Relaxed structures: LaB2O4Cl

In LaB2O4Cl, one B atom in 8 (site 1 of 2) was replaced by Co or Ge. All runs used one cell of 32 atoms, in which the atoms and the lattice relaxed.

Co substituting for B (site 1 of 2) in LaB2O4Cl (P-1), 1 in 8, spin-polarized, relaxed in PBEsol (Quantum ESPRESSO):
32
Lattice="-2.2673 6.334 -0.0591 -8.5692 0.0468 -0.0129 -4.1763 1.1329 8.0863" pbc="T T T"
O -3.121 5.42 0.636
O -7.562 5.475 0.676
B -3.607 4.268 1.146
B -7.945 4.307 1.226
O -2.884 3.118 1.444
O -5 4.187 1.354
B -10.066 3.008 1.538
B -5.761 3.029 1.532
O -7.156 3.197 1.501
O -9.315 4.18 1.5
O -9.621 1.754 1.622
O -5.345 1.774 1.689
La -7.563 0.478 1.794
La -3.287 0.483 1.841
Cl -11.86 5.649 3.612
Cl -7.668 5.812 3.673
Cl -7.894 2.165 4.395
Cl -3.042 1.834 4.47
O -5.463 3.158 6.145
O -9.841 5.844 6.104
La -11.855 6.939 6.301
La -7.309 7.02 6.321
Co -7.321 2.984 6.389
B -4.864 4.349 6.409
O -5.353 5.609 6.354
B -9.297 4.694 6.454
O -7.925 4.676 6.641
O -9.911 3.437 6.704
O -12.07 4.355 6.762
B -11.27 3.24 6.951
O -11.655 2.045 7.47
O -7.373 1.729 7.575

Ge substituting for B (site 1 of 2) in LaB2O4Cl (P-1), 1 in 8, spin-polarized, relaxed in PBEsol (Quantum ESPRESSO):
32
Lattice="-2.2767 6.4309 0.1936 -8.5251 0.0812 0.0951 -4.2592 1.4566 8.1335" pbc="T T T"
O -3.179 5.539 0.888
O -7.547 5.598 0.952
B -3.633 4.355 1.37
B -7.921 4.412 1.478
O -2.889 3.215 1.639
O -7.152 3.272 1.648
O -5.01 4.262 1.627
O -9.59 1.86 1.722
B -5.765 3.089 1.703
La -7.556 0.492 1.845
La -3.28 0.553 1.771
O -5.348 1.821 1.752
B -10.03 3.12 1.77
O -9.279 4.294 1.81
Cl -7.503 5.781 4.03
Cl -11.901 5.952 4.003
Cl -7.295 1.907 4.359
Cl -3.146 2.034 4.483
Ge -7.421 3.489 6.291
O -5.612 3.626 6.302
B -4.979 4.802 6.616
O -9.879 6.252 6.613
La -11.88 7.411 6.648
La -7.464 7.4 6.591
O -5.467 6.051 6.683
O -10.019 3.806 6.891
B -9.38 5.062 6.862
O -12.144 4.775 7.01
B -11.38 3.627 7.136
O -8.009 5.016 7.142
O -7.529 2.209 7.531
O -11.79 2.419 7.589

Ge substituting for B (site 1 of 2) in LaB2O4Cl (P-1), 1 in 8, spin-polarized, relaxed in r2SCAN (VASP):
32
Lattice="-2.2801 6.4642 0.2086 -8.5513 0.0768 0.105 -4.2798 1.4756 8.2175" pbc="T T T"
O -3.187 5.553 0.908
O -7.569 5.609 0.98
B -3.633 4.367 1.381
B -7.936 4.419 1.491
O -2.879 3.235 1.632
O -5.006 4.261 1.638
O -9.616 1.867 1.741
B -5.771 3.099 1.718
O -7.155 3.291 1.657
La -3.294 0.55 1.786
O -5.362 1.831 1.767
B -10.049 3.125 1.783
O -9.29 4.29 1.821
La -7.578 0.486 1.874
Cl -7.52 5.805 4.083
Cl -11.929 5.957 4.074
Cl -7.3 1.948 4.408
Cl -3.158 2.084 4.525
Ge -7.462 3.52 6.374
O -5.654 3.67 6.401
B -5.011 4.839 6.709
O -9.925 6.295 6.72
La -11.922 7.46 6.748
La -7.484 7.452 6.68
O -5.49 6.088 6.768
O -10.074 3.859 7
B -9.43 5.106 6.955
O -12.207 4.797 7.118
B -11.429 3.663 7.245
O -8.056 5.052 7.205
O -7.576 2.239 7.62
O -11.828 2.45 7.684
